Relaxed structures: HfSnPt2Se8

In HfSnPt2Se8, one Pt atom in 4 (site 2 of 2) was replaced by Cr or Rh. All runs used one cell of 24 atoms, in which the atoms and the lattice relaxed.

HfSnPt2Se8 (P2/m), relaxed in r2SCAN+rVV10:
{"group": "P2/m", "cell": {"a": 6.391, "b": 3.763, "c": 11.835, "beta": 90.01}, "sites": [["Hf", "1h", 0.5, 0.5, 0.5], ["Pt", "1a", 0, 0, 0], ["Pt", "1c", 0, 0, 0.5], ["Se", "2m", 0.3144, 0, 0.871], ["Se", "2m", 0.3229, 0, 0.3705], ["Se", "2n", 0.1454, 0.5, 0.6211], ["Se", "2n", 0.1471, 0.5, 0.117], ["Sn", "1e", 0.5, 0.5, 0]]}

HfSnPt2Se8 (P2/m), relaxed in rVV10:
{"group": "P2/m", "cell": {"a": 6.546, "b": 3.847, "c": 11.592, "beta": 90.13}, "sites": [["Hf", "1h", 0.5, 0.5, 0.5], ["Pt", "1a", 0, 0, 0], ["Pt", "1c", 0, 0, 0.5], ["Se", "2m", 0.3141, 0, 0.1348], ["Se", "2m", 0.3261, 0, 0.6338], ["Se", "2n", 0.1466, 0.5, 0.8787], ["Se", "2n", 0.1478, 0.5, 0.3746], ["Sn", "1e", 0.5, 0.5, 0]]}

Cr substituting for Pt (site 2 of 2) in HfSnPt2Se8 (P2/m), 1 in 4, spin-polarized, relaxed in r2SCAN+rVV10:
{"group": "C2/m", "cell": {"a": 12.817, "b": 7.538, "c": 13.219, "beta": 118.71}, "sites": [["Cr", "2d", 0, 0.5, 0.5], ["Hf", "4f", 0.25, 0.25, 0.5], ["Pt", "2c", 0, 0, 0.5], ["Pt", "4i", 0.2497, 0.5, 0.9996], ["Se", "4i", 0.0271, 0.5, 0.8689], ["Se", "4i", 0.0292, 0, 0.8699], ["Se", "4i", 0.2259, 0, 0.6319], ["Se", "4i", 0.2294, 0.5, 0.6312], ["Se", "8j", 0.0135, 0.25, 0.3772], ["Se", "8j", 0.2361, 0.2499, 0.1193], ["Sn", "4g", 0, 0.2491, 0]]}

Cr substituting for Pt (site 2 of 2) in HfSnPt2Se8 (P2/m), 1 in 4, spin-polarized, relaxed in rVV10:
{"group": "C2/m", "cell": {"a": 13.114, "b": 7.689, "c": 13.198, "beta": 119.71}, "sites": [["Cr", "2d", 0, 0.5, 0.5], ["Hf", "4f", 0.25, 0.25, 0.5], ["Pt", "2c", 0, 0, 0.5], ["Pt", "4i", 0.2497, 0.5, 0.9995], ["Se", "4i", 0.0248, 0.5, 0.8644], ["Se", "4i", 0.0272, 0, 0.8656], ["Se", "4i", 0.2289, 0, 0.635], ["Se", "4i", 0.2305, 0.5, 0.6336], ["Se", "8j", 0.0126, 0.2527, 0.375], ["Se", "8j", 0.2385, 0.2499, 0.1231], ["Sn", "4g", 0, 0.2487, 0]]}

Rh substituting for Pt (site 2 of 2) in HfSnPt2Se8 (P2/m), 1 in 4, relaxed in r2SCAN+rVV10:
{"group": "C2/m", "cell": {"a": 12.744, "b": 7.558, "c": 13.155, "beta": 118.61}, "sites": [["Hf", "4f", 0.25, 0.25, 0.5], ["Pt", "2c", 0, 0, 0.5], ["Pt", "4i", 0.2498, 0.5, 0.9999], ["Rh", "2d", 0, 0.5, 0.5], ["Se", "4i", 0.0267, 0.5, 0.8682], ["Se", "4i", 0.0279, 0, 0.8686], ["Se", "4i", 0.2271, 0, 0.6327], ["Se", "4i", 0.228, 0.5, 0.6317], ["Se", "8j", 0.0119, 0.2521, 0.3779], ["Se", "8j", 0.2365, 0.2498, 0.1197], ["Sn", "4g", 0, 0.2494, 0]]}

Rh substituting for Pt (site 2 of 2) in HfSnPt2Se8 (P2/m), 1 in 4, relaxed in rVV10:
{"group": "C2/m", "cell": {"a": 13.1, "b": 7.723, "c": 13.089, "beta": 119.83}, "sites": [["Hf", "4f", 0.25, 0.25, 0.5], ["Pt", "2c", 0, 0, 0.5], ["Pt", "4i", 0.2499, 0.5, 0.9999], ["Rh", "2d", 0, 0.5, 0.5], ["Se", "4i", 0.0248, 0.5, 0.8634], ["Se", "4i", 0.026, 0, 0.8639], ["Se", "4i", 0.2297, 0, 0.6358], ["Se", "4i", 0.2299, 0.5, 0.6345], ["Se", "8j", 0.0116, 0.2528, 0.3749], ["Se", "8j", 0.239, 0.2498, 0.1239], ["Sn", "4g", 0, 0.2492, 0]]}
